Relaxed structures: MgCdZn2O4

Biaxial strain was applied to MgCdZn2O4 in the (0001) plane. Positive strain is tensile. The atoms and the rest of the lattice relaxed, so that the only stress is the imposed one.

MgCdZn2O4 (P3m1), +0.75% biaxial strain in the (0001) plane, relaxed in PBEsol (VASP):
{"group": "P3m1", "cell": {"a": 3.341, "c": 10.735}, "sites": [["Cd", "1a", 0, 0, 0.2451], ["Mg", "1a", 0, 0, 0.7528], ["O", "1a", 0, 0, 0.0382], ["O", "1a", 0, 0, 0.5687], ["O", "1b", "1/3", "2/3", 0.3324], ["O", "1b", "1/3", "2/3", 0.8025], ["Zn", "1b", "1/3", "2/3", 0.5145], ["Zn", "1b", "1/3", "2/3", 0.9858]]}

MgCdZn2O4 (P3m1), +1.5% biaxial strain in the (0001) plane, relaxed in PBEsol (VASP):
{"group": "P3m1", "cell": {"a": 3.366, "c": 10.648}, "sites": [["Cd", "1a", 0, 0, 0.2463], ["Mg", "1a", 0, 0, 0.7537], ["O", "1a", 0, 0, 0.037], ["O", "1a", 0, 0, 0.5678], ["O", "1b", "1/3", "2/3", 0.3315], ["O", "1b", "1/3", "2/3", 0.8016], ["Zn", "1b", "1/3", "2/3", 0.5154], ["Zn", "1b", "1/3", "2/3", 0.9866]]}

MgCdZn2O4 (P3m1), +1.5% biaxial strain in the (0001) plane, other dimensions held, relaxed in PBEsol (VASP):
{"group": "P3m1", "cell": {"a": 3.366, "c": 10.819}, "sites": [["Cd", "1a", 0, 0, 0.2456], ["Mg", "1a", 0, 0, 0.7526], ["O", "1a", 0, 0, 0.0387], ["O", "1a", 0, 0, 0.5686], ["O", "1b", "1/3", "2/3", 0.332], ["O", "1b", "1/3", "2/3", 0.8028], ["Zn", "1b", "1/3", "2/3", 0.5139], ["Zn", "1b", "1/3", "2/3", 0.9858]]}
